Relaxed structures: Ag2CdSiSe3Te

Biaxial strain was applied to Ag2CdSiSe3Te in the (100) plane. Positive strain is tensile. Indices refer to the conventional cell of the ordered crystal (Cm). On the tetragonal axes of the simpler crystal in which Se and Te aren't told apart, (100) is of the type {112}. The atoms and the rest of the lattice relaxed, so that the only stress is the imposed one.

Ag2CdSiSe3Te (Cm), relaxed in SOGGA (VASP):
{"group": "Cm", "cell": {"a": 8.425, "b": 8.254, "c": 7.227, "beta": 124.49}, "sites": [["Ag", "4b", 0.0108, 0.2308, 0.0005], ["Cd", "2a", 0.4845, 0, 0.4826], ["Se", "2a", 0.3682, 0.5, 0.708], ["Se", "4b", 0.3763, 0.2771, 0.2468], ["Si", "2a", 0.4755, 0.5, 0.4795], ["Te", "2a", 0.3374, 0, 0.7452]]}

Ag2CdSiSe3Te (Cm), relaxed in vdW-DF-cx (SIESTA):
{"group": "Cm", "cell": {"a": 8.482, "b": 8.179, "c": 7.228, "beta": 124.15}, "sites": [["Ag", "4b", 0.0385, 0.208, 0.9976], ["Cd", "2a", 0.4369, 0, 0.4723], ["Se", "2a", 0.3315, 0.5, 0.6816], ["Se", "4b", 0.3963, 0.2763, 0.25], ["Si", "2a", 0.4707, 0.5, 0.4861], ["Te", "2a", 0.3312, 0, 0.7747]]}

Ag2CdSiSe3Te (Cm), -3% biaxial strain in the (100) plane, relaxed in HSE06 (our DFT code):
{"group": "Cm", "cell": {"a": 8.571, "b": 8.094, "c": 7.207, "beta": 122.38}, "sites": [["Ag", "4b", 0.022, 0.2323, 0.0034], ["Cd", "2a", 0.4879, 0, 0.4902], ["Se", "2a", 0.361, 0.5, 0.7012], ["Se", "4b", 0.3777, 0.2765, 0.2495], ["Si", "2a", 0.4727, 0.5, 0.4785], ["Te", "2a", 0.3187, 0, 0.7341]]}

Ag2CdSiSe3Te (Cm), -3% biaxial strain in the (100) plane, relaxed in PBEsol (our DFT code):
{"group": "Cm", "cell": {"a": 8.517, "b": 8.041, "c": 7.052, "beta": 122.81}, "sites": [["Ag", "4b", 0.029, 0.2284, 0.0017], ["Cd", "2a", 0.4779, 0, 0.4908], ["Se", "2a", 0.3538, 0.5, 0.703], ["Se", "4b", 0.3795, 0.2743, 0.2422], ["Si", "2a", 0.4701, 0.5, 0.4791], ["Te", "2a", 0.3211, 0, 0.7493]]}

Ag2CdSiSe3Te (Cm), -3% biaxial strain in the (100) plane, relaxed in r2SCAN (our DFT code):
{"group": "Cm", "cell": {"a": 8.563, "b": 8.082, "c": 7.165, "beta": 122.31}, "sites": [["Ag", "4b", 0.0281, 0.2282, 0.0018], ["Cd", "2a", 0.4804, 0, 0.4913], ["Se", "2a", 0.3546, 0.5, 0.6988], ["Se", "4b", 0.3803, 0.276, 0.2475], ["Si", "2a", 0.4704, 0.5, 0.4784], ["Te", "2a", 0.3175, 0, 0.7428]]}

Ag2CdSiSe3Te (Cm), -3% biaxial strain in the (100) plane, relaxed in SOGGA (VASP):
{"group": "Cm", "cell": {"a": 8.492, "b": 8.007, "c": 7.007, "beta": 122.85}, "sites": [["Ag", "4b", 0.0335, 0.2254, 0.9999], ["Cd", "2a", 0.4707, 0, 0.4913], ["Se", "2a", 0.3486, 0.5, 0.7003], ["Se", "4b", 0.3826, 0.2741, 0.241], ["Si", "2a", 0.4687, 0.5, 0.4795], ["Te", "2a", 0.3197, 0, 0.7569]]}

Ag2CdSiSe3Te (Cm), -1.5% biaxial strain in the (100) plane, relaxed in HSE06 (our DFT code):
{"group": "Cm", "cell": {"a": 8.539, "b": 8.219, "c": 7.319, "beta": 123.27}, "sites": [["Ag", "4b", 0.012, 0.2337, 0.0021], ["Cd", "2a", 0.4915, 0, 0.4864], ["Se", "2a", 0.3682, 0.5, 0.703], ["Se", "4b", 0.3766, 0.2781, 0.2527], ["Si", "2a", 0.4757, 0.5, 0.479], ["Te", "2a", 0.3271, 0, 0.732]]}

Ag2CdSiSe3Te (Cm), -1.5% biaxial strain in the (100) plane, relaxed in PBEsol (our DFT code):
{"group": "Cm", "cell": {"a": 8.486, "b": 8.165, "c": 7.161, "beta": 123.69}, "sites": [["Ag", "4b", 0.0181, 0.2308, 0.0022], ["Cd", "2a", 0.4839, 0, 0.4859], ["Se", "2a", 0.3629, 0.5, 0.7062], ["Se", "4b", 0.3766, 0.2759, 0.2451], ["Si", "2a", 0.4736, 0.5, 0.4794], ["Te", "2a", 0.3299, 0, 0.7439]]}

Ag2CdSiSe3Te (Cm), -1.5% biaxial strain in the (100) plane, relaxed in r2SCAN (our DFT code):
{"group": "Cm", "cell": {"a": 8.532, "b": 8.207, "c": 7.276, "beta": 123.24}, "sites": [["Ag", "4b", 0.0179, 0.2298, 0.0017], ["Cd", "2a", 0.4846, 0, 0.4865], ["Se", "2a", 0.3623, 0.5, 0.7006], ["Se", "4b", 0.3786, 0.2777, 0.2505], ["Si", "2a", 0.4737, 0.5, 0.4789], ["Te", "2a", 0.3264, 0, 0.7396]]}

Ag2CdSiSe3Te (Cm), -1.5% biaxial strain in the (100) plane, relaxed in SOGGA (VASP):
{"group": "Cm", "cell": {"a": 8.462, "b": 8.13, "c": 7.116, "beta": 123.67}, "sites": [["Ag", "4b", 0.023, 0.228, 0.0012], ["Cd", "2a", 0.477, 0, 0.4861], ["Se", "2a", 0.3576, 0.5, 0.7036], ["Se", "4b", 0.3795, 0.2757, 0.2439], ["Si", "2a", 0.4719, 0.5, 0.4796], ["Te", "2a", 0.3283, 0, 0.7505]]}

Ag2CdSiSe3Te (Cm), +1.5% biaxial strain in the (100) plane, relaxed in HSE06 (our DFT code):
{"group": "Cm", "cell": {"a": 8.477, "b": 8.469, "c": 7.458, "beta": 123.95}, "sites": [["Ag", "4b", 0.4986, 0.2649, 0.0029], ["Cd", "2a", 0.0119, 0, 0.5172], ["Se", "2a", 0.1745, 0, 0.2951], ["Se", "4b", 0.1188, 0.2808, 0.7416], ["Si", "2a", 0.0005, 0.5, 0.5213], ["Te", "2a", 0.1083, 0.5, 0.2675]]}

Ag2CdSiSe3Te (Cm), +1.5% biaxial strain in the (100) plane, relaxed in PBEsol (our DFT code):
{"group": "Cm", "cell": {"a": 8.412, "b": 8.414, "c": 7.309, "beta": 124.54}, "sites": [["Ag", "4b", 0.4988, 0.2668, 0.9976], ["Cd", "2a", 0.4905, 0.5, 0.481], ["Se", "2a", 0.3335, 0.5, 0.7115], ["Se", "4b", 0.3758, 0.2217, 0.2509], ["Si", "2a", 0.0007, 0.5, 0.479], ["Te", "2a", 0.3962, 0, 0.7416]]}

Ag2CdSiSe3Te (Cm), +1.5% biaxial strain in the (100) plane, relaxed in r2SCAN (our DFT code):
{"group": "Cm", "cell": {"a": 8.464, "b": 8.457, "c": 7.421, "beta": 124.14}, "sites": [["Ag", "4b", 0.4999, 0.2678, 0.0026], ["Cd", "2a", 0.0103, 0, 0.5187], ["Se", "2a", 0.1725, 0, 0.2948], ["Se", "4b", 0.1208, 0.2804, 0.7439], ["Si", "2a", 0.0002, 0.5, 0.521], ["Te", "2a", 0.1055, 0.5, 0.2626]]}

Ag2CdSiSe3Te (Cm), +1.5% biaxial strain in the (100) plane, relaxed in SOGGA (VASP):
{"group": "Cm", "cell": {"a": 8.389, "b": 8.378, "c": 7.281, "beta": 124.74}, "sites": [["Ag", "4b", 0.0026, 0.2321, 0.0021], ["Cd", "2a", 0.008, 0, 0.5195], ["Se", "2a", 0.1653, 0, 0.2887], ["Se", "4b", 0.1256, 0.2782, 0.7504], ["Si", "2a", 0.4988, 0, 0.5208], ["Te", "2a", 0.1015, 0.5, 0.2561]]}

Ag2CdSiSe3Te (Cm), +3% biaxial strain in the (100) plane, relaxed in HSE06 (our DFT code):
{"group": "Cm", "cell": {"a": 8.454, "b": 8.594, "c": 7.397, "beta": 122.73}, "sites": [["Ag", "4b", 0.0043, 0.2359, 0.9944], ["Cd", "2a", 0.4881, 0.5, 0.4829], ["Se", "2a", 0.3219, 0.5, 0.705], ["Se", "4b", 0.3824, 0.218, 0.2608], ["Si", "2a", 0.4986, 0, 0.4778], ["Te", "2a", 0.3882, 0, 0.7337]]}

Ag2CdSiSe3Te (Cm), +3% biaxial strain in the (100) plane, relaxed in PBEsol (our DFT code):
{"group": "Cm", "cell": {"a": 8.379, "b": 8.538, "c": 7.235, "beta": 123.25}, "sites": [["Ag", "4b", 0.0022, 0.2333, 0.9944], ["Cd", "2a", 0.4899, 0.5, 0.4805], ["Se", "2a", 0.33, 0.5, 0.7126], ["Se", "4b", 0.3771, 0.2207, 0.2533], ["Si", "2a", 0.4995, 0, 0.4781], ["Te", "2a", 0.3923, 0, 0.7433]]}

Ag2CdSiSe3Te (Cm), +3% biaxial strain in the (100) plane, relaxed in r2SCAN (our DFT code):
{"group": "Cm", "cell": {"a": 8.434, "b": 8.582, "c": 7.348, "beta": 122.86}, "sites": [["Ag", "4b", 0.0045, 0.2327, 0.9942], ["Cd", "2a", 0.4882, 0.5, 0.4807], ["Se", "2a", 0.3234, 0.5, 0.7063], ["Se", "4b", 0.3808, 0.2183, 0.2587], ["Si", "2a", 0.4982, 0, 0.4785], ["Te", "2a", 0.3896, 0, 0.7387]]}

Ag2CdSiSe3Te (Cm), +3% biaxial strain in the (100) plane, relaxed in SOGGA (VASP):
{"group": "Cm", "cell": {"a": 8.352, "b": 8.502, "c": 7.202, "beta": 123.42}, "sites": [["Ag", "4b", 0.0015, 0.2323, 0.9946], ["Cd", "2a", 0.4906, 0.5, 0.4796], ["Se", "2a", 0.3309, 0.5, 0.7129], ["Se", "4b", 0.3761, 0.2208, 0.2522], ["Si", "2a", 0.4996, 0, 0.4784], ["Te", "2a", 0.3938, 0, 0.7453]]}

Ag2CdSiSe3Te (Cm), +3% biaxial strain in the (100) plane, relaxed in vdW-DF-cx (SIESTA):
{"group": "Cm", "cell": {"a": 8.413, "b": 8.425, "c": 7.35, "beta": 124.13}, "sites": [["Ag", "4b", 0.4874, 0.2802, 0.9972], ["Cd", "2a", 0.0075, 0, 0.4755], ["Se", "2a", 0.3369, 0.5, 0.6958], ["Se", "4b", 0.3683, 0.2221, 0.2524], ["Si", "2a", 0.0038, 0.5, 0.482], ["Te", "2a", 0.4106, 0, 0.7574]]}

Ag2CdSiSe3Te (Cm), +3% biaxial strain in the (100) plane, other dimensions held, relaxed in HSE06 (our DFT code):
{"group": "Cm", "cell": {"a": 8.591, "b": 8.594, "c": 7.557, "beta": 123.86}, "sites": [["Ag", "4b", 0.0021, 0.2385, 0.9968], ["Cd", "2a", 0.4877, 0.5, 0.4851], ["Se", "2a", 0.323, 0.5, 0.7039], ["Se", "4b", 0.3827, 0.2181, 0.2604], ["Si", "2a", 0.4995, 0, 0.4777], ["Te", "2a", 0.3903, 0, 0.7289]]}

Ag2CdSiSe3Te (Cm), +3% biaxial strain in the (100) plane, other dimensions held, relaxed in PBEsol (our DFT code):
{"group": "Cm", "cell": {"a": 8.531, "b": 8.538, "c": 7.416, "beta": 124.52}, "sites": [["Ag", "4b", 0.0001, 0.2364, 0.9971], ["Cd", "2a", 0.4887, 0.5, 0.4834], ["Se", "2a", 0.3314, 0.5, 0.7125], ["Se", "4b", 0.3776, 0.2208, 0.2521], ["Si", "2a", 0.0003, 0.5, 0.478], ["Te", "2a", 0.3941, 0, 0.7377]]}

Ag2CdSiSe3Te (Cm), +3% biaxial strain in the (100) plane, other dimensions held, relaxed in r2SCAN (our DFT code):
{"group": "Cm", "cell": {"a": 8.58, "b": 8.582, "c": 7.533, "beta": 124.1}, "sites": [["Ag", "4b", 0.0013, 0.2358, 0.9968], ["Cd", "2a", 0.4882, 0.5, 0.4836], ["Se", "2a", 0.3253, 0.5, 0.7054], ["Se", "4b", 0.381, 0.2185, 0.258], ["Si", "2a", 0.4996, 0, 0.478], ["Te", "2a", 0.3925, 0, 0.7332]]}

Ag2CdSiSe3Te (Cm), +3% biaxial strain in the (100) plane, other dimensions held, relaxed in SOGGA (VASP):
{"group": "Cm", "cell": {"a": 8.509, "b": 8.502, "c": 7.39, "beta": 124.73}, "sites": [["Ag", "4b", 0.0004, 0.2358, 0.0026], ["Cd", "2a", 0.011, 0, 0.5171], ["Se", "2a", 0.1675, 0, 0.2867], ["Se", "4b", 0.1232, 0.2791, 0.7492], ["Si", "2a", 0.4995, 0, 0.5218], ["Te", "2a", 0.1046, 0.5, 0.2609]]}
